Relaxed structures: SrNbO3

Films of SrNbO3 with (11-20) faces were cut to different thicknesses. Each has the bulk's composition, and bare surfaces. Indices refer to the conventional cell of the ordered crystal (R-3c). On the cubic axes of the simpler crystal in which Sr and Nb aren't told apart, (11-20) is of the type {110}. The in-plane lattice was held at the bulk's, and all atoms relaxed.

SrNbO3 (R-3c), relaxed in r2SCAN:
{"group": "R-3c", "cell": {"a": 5.71, "c": 13.919}, "sites": [["Nb", "6b", 0, 0, 0], ["O", "18e", 0, 0.4661, 0.25], ["Sr", "6a", 0, 0, 0.25]]}

SrNbO3 (R-3c), relaxed in PBEsol:
{"group": "R-3c", "cell": {"a": 5.683, "c": 13.841}, "sites": [["Nb", "6b", 0, 0, 0], ["O", "18e", 0, 0.4641, 0.25], ["Sr", "6a", 0, 0, 0.25]]}

The (11-20) surface of SrNbO3 (R-3c), 5.7 Å film, relaxed in r2SCAN:
20
Lattice="5.6913 0.0014 0 -0.0409 8.0624 0 0 0 18.4783" pbc="T T F"
O 1.207 4.094 6.787
O 4.423 8.001 6.787
Sr -0.01 2.016 7.458
Sr -0.031 6.047 7.676
O 2.835 2.016 7.751
Nb 3.014 0.022 7.943
Nb 2.657 4.011 7.943
O 2.815 6.047 8.093
O 1.058 0.11 8.81
O 4.613 3.923 8.81
O 3.904 0.11 9.669
O 1.767 3.922 9.669
O -0.031 6.047 10.386
Nb 0.168 0.021 10.536
Nb 5.502 4.011 10.536
O -0.01 2.016 10.727
Sr 2.815 6.047 10.802
Sr 2.835 2.016 11.021
O 4.053 4.095 11.692
O 1.577 8 11.692

The (11-20) surface of SrNbO3 (R-3c), 5.7 Å film, relaxed in PBEsol:
20
Lattice="5.6613 -0.0001 0 -0.0429 8.0213 0 0 0 18.4783" pbc="T T F"
O 1.123 4.027 6.815
O 4.474 8.005 6.815
Sr -0.011 2.005 7.652
Sr -0.032 6.016 7.701
O 2.82 2.005 7.849
Nb 3.021 0.005 7.929
Nb 2.619 4.005 7.929
O 2.798 6.016 7.946
O 1.11 0.031 8.849
O 4.53 3.98 8.849
O 3.941 0.031 9.629
O 1.699 3.98 9.629
Nb 0.19 0.005 10.549
Nb 5.45 4.005 10.549
O -0.032 6.016 10.532
O -0.011 2.005 10.63
Sr 2.82 2.005 10.827
Sr 2.798 6.016 10.777
O 3.954 4.027 11.663
O 1.643 8.005 11.663

The (11-20) surface of SrNbO3 (R-3c), 8.5 Å film, relaxed in r2SCAN:
30
Lattice="5.6913 0.0014 0 -0.0409 8.0624 0 0 0 21.3197" pbc="T T F"
O 1.088 4.034 6.837
O 4.542 8.061 6.837
Sr -0.01 2.016 7.805
O 2.835 2.016 7.815
Sr -0.031 6.047 7.808
O 2.815 6.047 7.842
Nb 3.019 0.002 7.868
Nb 2.652 4.03 7.868
O 1.223 0.009 8.989
O 4.448 4.024 8.989
O 3.991 0.008 9.538
O 1.679 4.025 9.538
O -0.031 6.047 10.649
Nb 0 0 10.66
O -0.01 2.016 10.671
Sr 2.835 2.016 10.661
Nb -0.02 4.031 10.66
Sr 2.815 6.047 10.659
O 3.971 4.039 11.782
O 1.659 8.056 11.782
O 1.202 4.04 12.331
O 4.428 8.055 12.331
Sr -0.01 2.016 13.512
O 2.835 2.016 13.478
Nb 2.999 4.034 13.452
Sr -0.031 6.047 13.514
O 2.815 6.047 13.504
Nb 2.631 8.061 13.452
O 1.108 0.003 14.482
O 4.563 4.03 14.482

The (11-20) surface of SrNbO3 (R-3c), 8.5 Å film, relaxed in PBEsol:
30
Lattice="5.6613 -0.0001 0 -0.0429 8.0213 0 0 0 21.3197" pbc="T T F"
O 1.062 4.014 6.863
O 4.535 8.018 6.863
Sr -0.011 2.005 7.835
O 2.82 2.005 7.818
Sr -0.032 6.016 7.836
O 2.798 6.016 7.849
Nb 3.003 0.002 7.881
Nb 2.637 4.009 7.881
O 1.223 0.01 9
O 4.417 4.001 9
O 3.969 0.009 9.545
O 1.671 4.001 9.545
O -0.032 6.016 10.646
Nb 0 0 10.66
O -0.011 2.005 10.673
Sr 2.82 2.005 10.662
Nb -0.021 4.011 10.66
Sr 2.798 6.016 10.658
O 3.947 4.02 11.775
O 1.65 8.012 11.775
O 1.202 4.02 12.32
O 4.395 8.012 12.32
Nb 2.981 4.013 13.439
Nb 2.615 8.019 13.439
Sr -0.011 2.005 13.484
O 2.82 2.005 13.471
Sr -0.032 6.016 13.485
O 2.798 6.016 13.502
O 1.083 0.003 14.457
O 4.557 4.008 14.457

The (11-20) surface of SrNbO3 (R-3c), 11.4 Å film, relaxed in r2SCAN:
40
Lattice="5.6913 0.0014 0 -0.0409 8.0624 0 0 0 24.1612" pbc="T T F"
O 1.07 4.034 6.832
O 4.559 8.061 6.832
Sr -0.01 2.016 7.816
O 2.835 2.016 7.817
Sr -0.031 6.047 7.818
O 2.815 6.047 7.843
Nb 3.04 0.002 7.875
Nb 2.631 4.03 7.875
O 1.237 0.011 8.981
O 4.434 4.022 8.981
O 4.019 0.005 9.534
O 1.651 4.027 9.534
O -0.031 6.047 10.64
Nb 0.045 0 10.652
O -0.01 2.016 10.662
Sr 2.835 2.016 10.689
Nb 5.626 4.033 10.652
Sr 2.815 6.047 10.69
O 4.02 4.04 11.876
O 1.61 8.055 11.876
O 1.174 4.039 12.285
O 4.456 8.056 12.285
Nb 2.891 0.001 13.509
Sr -0.01 2.016 13.473
O 2.835 2.016 13.499
Nb 2.78 4.032 13.509
Sr -0.031 6.047 13.471
O 2.815 6.047 13.521
O 1.174 0.005 14.627
O 4.497 4.028 14.627
O 4.082 0.011 15.18
O 1.588 4.021 15.18
Nb 0.194 0.002 16.287
O -0.01 2.016 16.344
Sr 2.835 2.016 16.345
Nb 5.477 4.031 16.287
O -0.031 6.047 16.318
Sr 2.815 6.047 16.343
O 3.916 4.034 17.33
O 1.714 8.061 17.33

The (11-20) surface of SrNbO3 (R-3c), 11.4 Å film, relaxed in PBEsol:
40
Lattice="5.6613 -0.0001 0 -0.0429 8.0213 0 0 0 24.1612" pbc="T T F"
O 1.043 4.013 6.863
O 4.553 8.019 6.863
Sr -0.011 2.005 7.85
O 2.82 2.005 7.826
Nb 3.025 0.002 7.894
Nb 2.614 4.009 7.894
Sr -0.032 6.016 7.851
O 2.798 6.016 7.853
O 1.239 0.01 9
O 4.401 4.001 9
O 3.999 0.006 9.549
O 1.641 4.004 9.549
O -0.032 6.016 10.646
Nb 0.05 0 10.66
O -0.011 2.005 10.671
Sr 2.82 2.005 10.694
Nb 5.59 4.011 10.66
Sr 2.798 6.016 10.695
O 3.99 4.019 11.874
O 1.607 8.013 11.874
O 1.159 4.019 12.287
O 4.437 8.012 12.287
Nb 2.88 0 13.501
Sr -0.011 2.005 13.467
O 2.82 2.005 13.49
Nb 2.76 4.011 13.501
Sr -0.032 6.016 13.466
O 2.798 6.016 13.515
O 1.168 0.006 14.612
O 4.472 4.004 14.612
O 4.07 0.01 15.162
O 1.57 4.001 15.162
Nb 0.195 0.002 16.267
O -0.011 2.005 16.335
Sr 2.82 2.005 16.311
Nb 5.445 4.009 16.267
O -0.032 6.016 16.308
Sr 2.798 6.016 16.31
O 3.874 4.013 17.298
O 1.723 8.019 17.298
